Computed properties of Cr8Ta (I4/mmm)

This crystal was built from V8Mo (I4/mmm) by replacing Mo by Ta, then replacing V by Cr.

How was it computed?
r2SCAN: meta-GGA DFT (VASP), gave the structure
PBEsol: plane-wave DFT (VASP), relaxed for itself
MACE-MPA-0: machine-learned potential, relaxed for itself

Computing times, on virtual CPUs of a shared Intel Xeon server
Method | k-points | One run
r2SCAN (VASP) | 11×11×11 | 5.6 min on 2 CPUs
PBEsol (VASP) | 11×11×11 | 3.1 min on 2 CPUs
MACE-MPA-0 | n/a | under 1 s on 1 CPU
One run is the wall time to compute the 9-atom cell from scratch, at fixed geometry with those k-points, plus any analysis of its bands, orbitals and charges, which differs between methods.

The properties listed below are for a state with no moment on Cr. The density of states is a broadened average over interpolated bands, and can be 20% or more from the value at the Fermi level itself.

Where are the atoms?
{"space_group": "I4/mmm (No. 139)", "abc_angstrom": [8.654, 8.654, 2.888], "angles": [90, 90, 90], "sites": [["Cr", "8h", 0.3254, 0.3254, 0], ["Cr", "8i", 0, 0.3385, 0], ["Ta", "2a", 0, 0, 0]]}

What does the calculation predict?
Method | Formation energy (eV/atom) | Volume per atom (Å³) | Bulk modulus (GPa) | Density of states at E_F (states/eV per atom)
r2SCAN | 0.287 | 12.02 | n/a | 0.56
PBEsol | 0.041 | 11.89 | n/a | 0.63
MACE-MPA-0 | 0.049 | 12.64 | 226 | n/a

It has no band gap in r2SCAN, and the states at the Fermi level are mainly Cr d.

What is known of its stability?
At 0 K, MACE-MPA-0 finds no imaginary vibration in a supercell of 18 atoms. In r2SCAN it is unstable against its elements.